Computed properties of ZrZnAg (I4mm)

ZrZnAg was modelled from ZrPdAg (I4mm) by replacing Pd by Zn.

r2SCAN: meta-GGA DFT (our DFT code), gave the structure
PBEsol: plane-wave DFT (our DFT code), relaxed for itself

Computing times, on virtual CPUs of a shared AMD EPYC server
Method | k-points | One run
r2SCAN (our DFT code) | 11×11×11 | 43 s on 1 CPU
r2SCAN (VASP) | 11×11×11 | not given
PBEsol (our DFT code) | 11×11×11 | 26 s on 1 CPU
r2SCAN+SOC (our DFT code) | 11×11×11 | 66 s on 1 CPU
mBEEF (VASP) | 11×11×11 | not given
HSE06 (our DFT code) | 10×10×10 | 52 s on 4 CPUs
One run is the wall time to compute the 3-atom cell from scratch, at fixed geometry with those k-points, plus any analysis of its bands, orbitals and charges, which differs between methods.

The cell's proportions changed by 49% as it relaxed. The plasma energy is the unscreened one, from the bands' slopes on the Fermi surface, which was sampled on a fine grid of its own, and not on the k-mesh. It is not the plasmon's energy, which is shifted by transitions between bands. Among metals that have been measured, Drude fits to optical data mostly come within 10% of such values for simple and noble metals. They are up to about 40% lower for transition metals and their compounds, and lower still for strongly correlated ones. The mean over directions is a root mean square. The product ρλ of resistivity and mean free path follows from the Fermi surface alone, which was sampled on a fine grid of its own, and not on the k-mesh. It assumes one mean free path λ for all electrons, and gives neither ρ nor λ by itself. The smaller it is, the less resistivity a thin film's or wire's surfaces add. As a guide to real films it is rough: among metals that have been measured, fits to resistivity against thickness match it for some, and are larger for most, at times tenfold. The mean over directions is a harmonic one, and can be far from the value in any one direction: here the values in the basal plane and along c differ by a factor of up to 1.6.

Tetragonal, I4mm (No. 107), with a = 3.103 Å, c = 11.147 Å
Zr 2a (0, 0, 0.9998)
Zn 2a (0, 0, 0.6682)
Ag 2a (0, 0, 0.3103)

Method | Formation energy (eV/atom) | Volume per atom (Å³) | Drude plasma energy (mean over directions), in eV | Resistivity times mean free path, ρλ (mean over directions), in 10⁻¹⁶ Ω m²
r2SCAN | −0.124 | 17.89 | 5.32 | 8.8
PBEsol | −0.152 | 17.33 | 5.66 | 7.7

It has no band gap in r2SCAN, and the states at the Fermi level are mainly Zr d. It has none in HSE06 either.

At 0 K, the machine-learned potential PET-OMAD-S finds no imaginary vibration in a supercell of 12 atoms.